Orthorhombic LuFe2Co2Pb2 from first principles

The starting structure is that of LuFe4Ge2 (Pnnm), with the Fe on one of its sites replaced by Co, and Ge replaced by Pb.

VASP relaxed the atoms and the lattice in PBE, with PBE PAW potentials (Fe_pv, Co, Lu_3, Pb_d), a 520 eV cutoff, Gaussian smearing of 0.1 eV and 4×3×7 k-points along the computed cell's own vectors. The spins are collinear and spin–orbit coupling is left out, so no moment has an orbital part. An atom's moment is the part within a sphere round it, so the atoms' moments needn't add up to the cell's. In a test, such moments on V to Ni lay typically 0.2 to 0.4 μB from measured ordered moments. In a test, a search of spin orders like the one below ended with antiparallel spins for three in four known antiferromagnets, and with parallel ones for seven in eight ferromagnets.

Computing times, on virtual CPUs of a shared server
Method | k-points | Work | Runs | Total CPU time
PBE (VASP) | 4×3×7 | 1 cell of 14 atoms, relaxed | 10 | 17 h
A total includes any relaxation, mostly from another method's geometry, and further runs for band edges, spin states, other properties or references, whose cells and meshes can differ.

The atoms moved far, or the cell changed much in shape, as it relaxed. So its bonds may not be those of the starting structure. The PBE formation energy is against the pure elements, each relaxed by the same method, and has no fitted corrections. In a test on known compounds, such values lay typically 0.05 eV per atom from measured enthalpies, and over 0.18 in one case of ten.

Property | Method and value
Net spin moment of the 14-atom cell | PBE gives 13.61 μB
Formation energy | PBE gives 0.189 eV/atom
Volume | PBE gives 18.21 Å³ per atom

In PBE the state given has parallel spins, and no gap or one of under 0.1 eV. Its spins started with sizes of 3 μB on Fe and 2.5 μB on Co. The crystal was first relaxed from a start with parallel spins, and two other patterns of signs were then tried at that geometry. The first state is the one given. The nearest other had antiparallel spins that cancel, and lay 14 meV per atom of Co or Fe above it. An order that wasn't tried may lie lower. The relaxation kept the symmetry of the atoms and their starting spins. Any distortions of under 0.02 Å were then averaged out.

As the formation energy is positive, the crystal is unstable against its elements in this method.

The crystal is orthorhombic, Pnnm (No. 58), with a = 6.851 Å, b = 9.604 Å, c = 3.874 Å. These and the sites are of the conventional cell, and the computed one has 14 atoms.

Element | Site | Position | Spin moment in PBE (μB)
Fe | 4g | 0.3471, 0.0531, 0 | 2.50
Co | 4g | 0.1191, 0.4085, 0 | 1.10
Lu | 2b | 0, 0, 1/2 | −0.19
Pb | 4g | 0.1940, 0.7664, 0 | −0.05